Computed properties of AcFeO6I (P312)

The starting structure is a calculated one from the Alexandria database (agm005094530).

How was it computed?
We optimised the atoms and lattice with plane-wave r2SCAN in VASP, keeping the symmetry. We then ran PBEsol+SOC (VASP) on the result. For comparison we relaxed it with PBEsol (VASP) and the machine-learned potential SevenNet-0.

Computing times, on virtual CPUs of a shared Intel Xeon server
Method | k-points | One run
r2SCAN (VASP) | 6×6×6 | 3.5 min on 4 CPUs
PBEsol (VASP) | 6×6×6 | 12 min on 2 CPUs
PBEsol+SOC (VASP) | 6×6×6 | 17 min on 8 CPUs
rSCAN (VASP) | 6×6×6 | 11 min on 1 CPU
MGGAC (VASP) | 6×6×6 | 10 min on 1 CPU
HSE12 (VASP) | 4×4×3 | 13 min on 16 CPUs
HSE06 (VASP) | 6×6×6 | 31 min on 16 CPUs
SevenNet-0 | n/a | under 1 s on 1 CPU
One run is the wall time to compute the 9-atom cell from scratch, at fixed geometry with those k-points, plus any analysis of its bands, orbitals and charges, which differs between methods. HSE06 (VASP) takes its exact exchange from every second k-point along each axis.

The formation energy's elemental references include the I2 molecule. The spins were started parallel, and another order may lie lower.

What does the calculation predict?
Property | Method and value
Band gap (eV) | r2SCAN gives 0.00, PBEsol gives 0.35, PBEsol+SOC gives 0.46
Formation energy (eV/atom) | r2SCAN gives −1.752
Spin moment per atom (μB) | r2SCAN gives 0.45, PBEsol gives 0.00, PBEsol+SOC gives 0.00
Volume per atom (Å³) | r2SCAN gives 14.44, SevenNet-0 gives 15.32
Bulk modulus (GPa) | SevenNet-0 gives 105

It has no band gap in r2SCAN.

What is known of its stability?
At 0 K, SevenNet-0 finds it unstable, with imaginary vibration in a supercell of 72 atoms (down to 198i cm⁻¹).

Where are the atoms?
Trigonal, P312 (No. 149), with a = 5.299 Å, c = 5.345 Å
O 6l (0.3461, 0.2974, 0.206)
Fe 1a (0, 0, 0)
I 1e (2/3, 1/3, 0)
Ac 1d (1/3, 2/3, 1/2)

Ac has 6 O at 2.54 Å; Fe has 6 O at 2.04 Å; I has 6 O at 1.95 Å.